Monoclinic W2Mo3S10 from first principles

The starting structure is that of MoS2 (R3m), with 2/5 of the Mo replaced by W in one ordered arrangement.

Structure relaxed by r2SCAN+D3(BJ) in our DFT code. Also run on that structure: the hybrid HSE06+D3(BJ) (our DFT code). Relaxed separately: rVV10 (our DFT code).

Computing times, on virtual CPUs of a shared AMD EPYC server
Method | k-points | One run
r2SCAN+D3(BJ) (our DFT code) | 8×8×8 | 3 min on 4 CPUs
r2SCAN+D3(BJ) (VASP) | 8×8×8 | not given
rVV10 (our DFT code) | 8×8×8 | 85 s on 4 CPUs
r2SCAN+rVV10 (our DFT code) | 8×8×8 | 1.6 min on 4 CPUs
HSE06+D3(BJ) (our DFT code) | 4×4×4 | 1.7 min on 4 CPUs
HISS+SOC (our DFT code) | 4×4×4 | 5.5 min on 12 CPUs
One run is the wall time to compute the 15-atom cell from scratch, at fixed geometry with those k-points, plus any analysis of its bands, orbitals and charges, which differs between methods.

Spin-orbit coupling is left out of the properties listed below, though the crystal holds W. The formation energy's elemental references include the S8 molecule.

data_W2Mo3S10
_symmetry_space_group_name_H-M 'Cm'
_symmetry_Int_Tables_number 8
_cell_length_a 12.466
_cell_length_b 3.171
_cell_length_c 14.221
_cell_angle_alpha 90
_cell_angle_beta 107.24
_cell_angle_gamma 90
loop_
_atom_site_label
_atom_site_fract_x
_atom_site_fract_y
_atom_site_fract_z
S1 0.1845 0 0.1169
S2 0.9487 0 0.1506
S3 0.7842 0 0.3164
S4 0.5485 0 0.3501
S5 0.3838 0 0.5163
S6 0.1486 0 0.5499
S7 0.9838 0 0.7162
S8 0.7486 0 0.7499
S9 0.5842 0 0.9168
S10 0.3489 0 0.9505
Mo1 0.1996 0 0.3999
Mo2 0.7995 0 0.5998
Mo3 0.3994 0 0.7996
W1 0.9999 0 0.0003
W2 0.6 0 0.2007

Method | Band gap (eV) | Formation energy (eV/atom) | Volume per atom (Å³) | Bulk modulus (GPa)
r2SCAN+D3(BJ) | 1.05 | −1.040 | 17.89 | n/a
HSE06+D3(BJ) | 1.43 | n/a | n/a | n/a
rVV10 | 0.86 | −0.942 | 18.51 | 58

In r2SCAN+D3(BJ) the gap is indirect; the valence edge is mainly Mo d, S p and W d; the conduction edge is mainly Mo d and S p.

At 0 K, the machine-learned potential SevenNet-0+D3(BJ) finds no imaginary vibration in a supercell of 30 atoms.